Relaxed structures: RuSi

In RuSi, one Si atom in 16 was replaced by Al, P or As. All runs used one cell of 32 atoms, in which the atoms and the lattice relaxed.

Al substituting for Si in RuSi (Pm-3m), 1 in 16, relaxed in PBEsol (VASP):
{"group": "Fm-3m", "cell": {"a": 11.648}, "sites": [["Al", "4a", 0, 0, 0], ["Ru", "32f", 0.1246, 0.1246, 0.3754], ["Ru", "32f", 0.1267, 0.1267, 0.1267], ["Si", "4b", 0, 0, 0.5], ["Si", "8c", 0.25, 0.25, 0.25], ["Si", "24d", 0, 0.25, 0.25], ["Si", "24e", 0, 0, 0.248]]}

P substituting for Si in RuSi (Pm-3m), 1 in 16, relaxed in PBEsol (VASP):
{"group": "Fm-3m", "cell": {"a": 11.642}, "sites": [["P", "4a", 0, 0, 0], ["Ru", "32f", 0.1244, 0.1244, 0.1244], ["Ru", "32f", 0.1251, 0.1251, 0.3749], ["Si", "4b", 0, 0, 0.5], ["Si", "8c", 0.25, 0.25, 0.25], ["Si", "24d", 0, 0.25, 0.25], ["Si", "24e", 0, 0, 0.2518]]}

As substituting for Si in RuSi (Pm-3m), 1 in 16, relaxed in PBEsol (VASP):
{"group": "Fm-3m", "cell": {"a": 11.676}, "sites": [["As", "4a", 0, 0, 0], ["Ru", "32f", 0.1248, 0.1248, 0.3752], ["Ru", "32f", 0.1261, 0.1261, 0.1261], ["Si", "4b", 0, 0, 0.5], ["Si", "8c", 0.25, 0.25, 0.25], ["Si", "24d", 0, 0.25, 0.25], ["Si", "24e", 0, 0, 0.2527]]}
